MnPt2Se6 (C2/m)

The starting structure is a calculated one from the Alexandria database (agm005689400).

Method
We optimised the atoms and lattice with plane-wave r2SCAN+rVV10 in VASP, keeping the symmetry. For comparison we relaxed it with rev-vdW-DF2 (VASP).

Computing times, on virtual CPUs of a shared Intel Xeon server
Method | k-points | One run
r2SCAN+rVV10 (VASP) | 7×4×7 | 4.7 min on 16 CPUs
rev-vdW-DF2 (VASP) | 7×4×7 | 2.7 min on 8 CPUs
TASK (VASP) | 7×4×7 | 6.9 min on 6 CPUs
HSE06 (VASP) | 4×2×4 | 24 min on 16 CPUs
One run is the wall time to compute the 9-atom cell from scratch, at fixed geometry with those k-points, plus any analysis of its bands, orbitals and charges, which differs between methods.

The formation energy's elemental references include antiferromagnetic fcc Mn. The spins were started parallel.

Properties
Formation energy (eV/atom): r2SCAN+rVV10 gives −0.504, rev-vdW-DF2 gives −0.363
Spin moment per atom (μB): r2SCAN+rVV10 gives 0.33, rev-vdW-DF2 gives 0.34
Volume per atom (Å³): r2SCAN+rVV10 gives 22.36, rev-vdW-DF2 gives 22.06

It has no band gap in r2SCAN+rVV10.

Structure
The crystal is monoclinic (C2/m). Its primitive cell in fractional coordinates:
a, b, c = 3.661, 7.171, 8.056 Å; α, β, γ = 101.95°, 103.13°, 90°
Mn 0 0 0
Se 0.1621 0.0908 0.3241
Se 0.8379 0.9092 0.6759
Se 0.1716 0.5724 0.3432
Se 0.8284 0.4276 0.6568
Se 0.499 0.7612 0.9981
Se 0.501 0.2388 0.0019
Pt 0.3347 0.6684 0.6694
Pt 0.6653 0.3316 0.3306

Mn has 6 Se at 2.49 to 2.50 Å; Pt has 6 Se at 2.50 to 2.52 Å.